Tetragonal TiV3 from first principles

The starting structure is a calculated one from the Alexandria database (agm005543037).

Method
The geometry is from r2SCAN (our DFT code, 500 eV cutoff) under symmetry constraints. Single-point runs followed with the hybrid HSE06 (our DFT code). Values from PBEsol (our DFT code) and the machine-learned potential SevenNet-l3i5 follow a separate relaxation.

Computing times, on virtual CPUs of a shared AMD EPYC server
Method | k-points | One run
r2SCAN (our DFT code) | 13×13×3 | 42 s on 1 CPU
r2SCAN (VASP) | 13×13×3 | not given
PBEsol (our DFT code) | 13×13×3 | 34 s on 1 CPU
OFR2 (VASP) | 13×13×3 | not given
r2SCAN+rVV10 (our DFT code) | 13×13×3 | 24 s on 1 CPU
MS-B86bl (VASP) | 13×13×3 | not given
HSE06 (our DFT code) | 12×12×3 | 48 s on 8 CPUs
SevenNet-l3i5 | n/a | under 1 s on 1 CPU
One run is the wall time to compute the 8-atom cell from scratch, at fixed geometry with those k-points, plus any analysis of its bands, orbitals and charges, which differs between methods.

HSE06 tends to make a metal's bands too wide and its moments too large, so a GGA is often nearer to measurement. The density of states is a broadened average over interpolated bands, and can be 20% or more from the value at the Fermi level itself.

Structure
The crystal is tetragonal (P4/nmm). Its primitive cell in POSCAR format:
TiV3
1.0
3.0093 0 0
0 3.0093 0
0 0 12.5932
Ti V
2 6
Direct
0.5 0 0.0783
0 0.5 0.9217
0.5 0 0.3229
0 0.5 0.6771
0.5 0 0.5593
0 0.5 0.4407
0.5 0 0.7882
0 0.5 0.2118

Stability
At 0 K, PBEsol finds no imaginary vibration at the zone centre. In r2SCAN it is unstable against its elements.

Properties
Property | r2SCAN | HSE06 | PBEsol | SevenNet-l3i5
Formation energy (eV/atom) | 0.038 | n/a | 0.031 | 0.036
Volume per atom (Å³) | 14.26 | n/a | 13.85 | 14.26
Bulk modulus (GPa) | n/a | n/a | 164 | 152
Density of states at E_F (states/eV per atom) | 1.65 | 1.23 | 1.73 | n/a
Shear modulus (GPa) | n/a | n/a | 24 | 25
Highest phonon at Γ (cm⁻¹) | n/a | n/a | 266 | 217

It has no band gap in r2SCAN, and the states at the Fermi level are mainly V d and Ti d. It has none in HSE06 either. The force field MEAM disagrees on the shear modulus, giving 84 GPa.